VTaCB (P-6m2)

This crystal was built from VTaCN (P3m1; itself made from TaN by substitution) by replacing N by B.

Our DFT code relaxed the cell in r2SCAN, with our DFT code's soft PAW datasets, plane waves to 500 eV, Gaussian smearing of 0.1 eV. A copy was also relaxed with PBEsol (our DFT code).

Computing times, on virtual CPUs of a shared AMD EPYC server
Method | k-points | One run
r2SCAN (our DFT code) | 13×13×9 | 28 s on 1 CPU
PBEsol (our DFT code) | 13×13×9 | 22 s on 1 CPU
LAK (VASP) | 13×13×9 | not given
HSE06 (our DFT code) | 11×11×7 | 30 s on 4 CPUs
RPA@r2SCAN (VASP) | n/a | not given
PBEsol+DMFT (w2dynamics) | 20×20×14 | not given
One run is the wall time to compute the 4-atom cell from scratch, at fixed geometry with those k-points, plus any analysis of its bands, orbitals and charges, which differs between methods. The RPA's time for a cell covers about twenty starts of its program, on the primitive cell and several k-meshes, which count as one run. DMFT's k-points and times are for primitive cells, which can have fewer atoms, and one run covers its bands and all the iterations of its loop.

The formation energy's elemental references include diamond-cubic C. The plasma energy is the unscreened one, from the bands' slopes on the Fermi surface, which was sampled on a fine grid of its own, and not on the k-mesh. It is not the plasmon's energy, which is shifted by transitions between bands. Among metals that have been measured, Drude fits to optical data mostly come within 10% of such values for simple and noble metals. They are up to about 40% lower for transition metals and their compounds, and lower still for strongly correlated ones. The mean over directions is a root mean square, and can be far from the value in any one direction: here the values in the basal plane and along c differ by a factor of up to 1.7. Spin-orbit coupling can matter with Ta: in tests on metals with 5d elements, it lowered the plasma energy by 5% typically and 17% at most. The resistivity is only the part that phonons cause in a perfect, ordered crystal, by the Boltzmann equation with harmonic phonons and no thermal expansion. In tests, half of 74 compounds measured 1.1 to 2 times r2SCAN's value, or 1.2 to 2.1 times PBEsol's, in part from their defects. A quarter measured more, carbides often several times as much, and a few about a third less than was computed. Spin-orbit coupling is left out, and can matter with Ta: in tests with Ta, W, Re, Ir and Pt, leaving it out put the resistivity 4 to 36% low. The mean over directions is the inverse of the mean conductivity, and is near a polycrystal's value.

Property | Method and value
Formation energy (eV/atom) | r2SCAN gives −0.292, PBEsol gives −0.165
Volume per atom (Å³) | r2SCAN gives 12.52, PBEsol gives 12.33
Resistivity from phonons at 300 K (mean over directions), in μΩ cm | r2SCAN gives 16.2, PBEsol gives 16.5
Drude plasma energy (mean over directions), in eV | r2SCAN gives 3.93, PBEsol gives 3.96

It has no band gap in r2SCAN, and the states at the Fermi level are mainly V d and Ta d. It has none in HSE06 either. Dynamical mean-field theory (PBEsol+DMFT in w2dynamics; U = 5.8 eV and J = 0.64 eV on V d) describes the paramagnet at 600 K. Such results depend on U and J. The paramagnet is a Fermi liquid. It has a mass enhancement of 1.2 and no large unscreened d moment.

At 0 K, r2SCAN finds no imaginary vibration in a supercell of 192 atoms. The RPA's numerical error is about 5 meV per atom in a crystal with a clear gap and 15 in one without, or at times three times that, so it doesn't resolve smaller differences. In RPA@r2SCAN (VASP), at the r2SCAN geometry, this crystal's formation energy from the elements is −0.172 eV/atom.

The crystal is hexagonal (P-6m2). Its primitive cell in POSCAR format:
VTaCB
1.0
3.676 0 0
-1.838 3.1835 0
0 0 4.281
C B V Ta
1 1 1 1
Direct
0.6667 0.3333 0.9425
0.3333 0.6667 0.4425
0.3333 0.6667 0.9425
0.6667 0.3333 0.4425